Relaxed structures: WMoN2

Films of WMoN2 with (11-20) faces were cut to different thicknesses. Each has the bulk's composition, and bare surfaces. The in-plane lattice was held at the bulk's, and all atoms relaxed.

WMoN2 (P-6m2), relaxed in PBEsol (Quantum ESPRESSO):
{"group": "P-6m2", "cell": {"a": 2.844, "c": 5.707}, "sites": [["Mo", "1b", 0, 0, 0.5], ["N", "2i", "2/3", "1/3", 0.2432], ["W", "1a", 0, 0, 0]]}

The (11-20) surface of WMoN2 (P-6m2), 4.3 Å film, relaxed in PBEsol (Quantum ESPRESSO):
12
Lattice="5.7075 0 0 0 4.9263 0 0 0 15.8469" pbc="T T F"
W 0 2.581 6.639
N 1.407 4.055 6.581
N 4.301 4.055 6.581
Mo 2.854 2.569 6.683
N 1.385 1.562 7.923
N 4.323 1.562 7.923
W 0 4.892 7.923
Mo 2.854 4.874 7.923
W 0 2.581 9.208
Mo 2.854 2.569 9.163
N 1.407 4.055 9.266
N 4.301 4.055 9.266

The (11-20) surface of WMoN2 (P-6m2), 5.7 Å film, relaxed in PBEsol (Quantum ESPRESSO):
16
Lattice="5.7075 0 0 0 4.9263 0 0 0 17.2704" pbc="T T F"
N 1.407 4.048 6.58
N 4.3 4.048 6.58
W 0 2.575 6.668
Mo 2.854 2.571 6.707
N 1.4 1.605 7.904
N 4.307 1.605 7.904
W 0 4.917 7.871
Mo 2.854 4.904 7.868
Mo 2.854 2.441 9.402
W 0 2.454 9.399
N 1.4 4.068 9.366
N 4.307 4.068 9.366
W 0 0.112 10.603
Mo 2.854 0.107 10.563
N 1.407 1.585 10.69
N 4.3 1.585 10.69

The (11-20) surface of WMoN2 (P-6m2), 7.1 Å film, relaxed in PBEsol (Quantum ESPRESSO):
20
Lattice="5.7075 0 0 0 4.9263 0 0 0 18.6939" pbc="T T F"
W 0 2.572 6.632
N 1.399 4.073 6.567
N 4.309 4.073 6.567
Mo 2.854 2.591 6.686
N 1.387 1.606 7.907
N 4.32 1.606 7.907
W 0 4.904 7.871
Mo 2.854 4.894 7.862
W 0 2.437 9.347
Mo 2.854 2.401 9.347
N 1.378 4.105 9.347
N 4.33 4.105 9.347
N 1.387 1.606 10.787
N 4.32 1.606 10.787
W 0 4.904 10.823
Mo 2.854 4.894 10.832
Mo 2.854 2.591 12.008
W 0 2.572 12.062
N 1.399 4.073 12.126
N 4.309 4.073 12.126

The (11-20) surface of WMoN2 (P-6m2), 8.5 Å film, relaxed in PBEsol (Quantum ESPRESSO):
24
Lattice="5.7075 0 0 0 4.9263 0 0 0 20.1173" pbc="T T F"
W 0 2.577 6.645
N 1.388 4.084 6.561
N 4.32 4.084 6.561
Mo 2.854 2.593 6.72
Mo 2.854 4.892 7.823
N 1.378 1.593 7.902
N 4.33 1.593 7.902
W 0 4.902 7.871
Mo 2.854 2.433 9.333
W 0 2.452 9.349
N 1.389 4.104 9.361
N 4.319 4.104 9.361
N 1.389 1.641 10.757
N 4.319 1.641 10.757
W 0 4.915 10.769
Mo 2.854 4.896 10.785
W 0 2.438 12.247
N 1.378 4.056 12.216
N 4.33 4.056 12.216
Mo 2.854 2.429 12.294
Mo 2.854 0.129 13.397
W 0 0.114 13.472
N 1.388 1.621 13.557
N 4.32 1.621 13.557
